Computed properties of LiInSeTe (I212121)

This crystal was modelled from CuInSeTe (I212121; itself made from CuInSe2 by substitution) by replacing Cu by Li.

The geometry is from PBE (VASP, 520 eV cutoff) under symmetry constraints. Single-point runs followed with the hybrid HSEsol (VASP). Values from the machine-learned potential MACE-MPA-0 follow a separate relaxation.

Computing times, on virtual CPUs of a shared server
Method | k-points | One run
PBE (VASP) | 6×6×6 | 5.7 min on 2 CPUs
HSEsol (VASP) | 3×3×3 | 8.6 min on 4 CPUs
MACE-MPA-0 | n/a | under 1 s on 1 CPU
One run is the wall time to compute the 8-atom cell from scratch, at fixed geometry with those k-points, plus any analysis of its bands, orbitals and charges, which differs between methods.

Spin-orbit coupling is left out of the properties listed below, though the crystal holds Te.

The crystal is orthorhombic (I212121). Its primitive cell in extended XYZ format, in Å:
8
Lattice="-3.0937 3.1891 6.1509 3.0937 -3.1891 6.1509 3.0937 3.1891 -6.1509" pbc="T T T"
Li 3.094 1.595 4.866
Li 0 1.595 7.435
Se 4.641 0.042 0
Se 1.547 3.147 0
In 3.094 1.595 -1.5
In 0 1.595 1.5
Te 1.393 0 9.226
Te 1.7 0 3.075

Li has 2 Se at 2.59 and 2 Te at 2.77 Å; In has 2 Se at 2.66 and 2 Te at 2.81 Å.

Property | Method and value
Band gap (eV) | PBE gives 1.43, HSEsol gives 2.12
Formation energy (eV/atom) | PBE gives −0.750, MACE-MPA-0 gives −0.765
Volume per atom (Å³) | PBE gives 30.34, MACE-MPA-0 gives 30.11
Bulk modulus (GPa) | MACE-MPA-0 gives 27
Harmonic-mean electron mass (m_e) | PBE gives 0.206
Harmonic-mean hole mass (m_e) | PBE gives 0.39

In PBE the gap is direct; the valence edge is mainly Te p and Se p. Local-orbital LDA in the program SIESTA disagrees on the volume per atom, giving 27.90 Å³.

At 0 K, MACE-MPA-0 finds no imaginary vibration in a supercell of 64 atoms.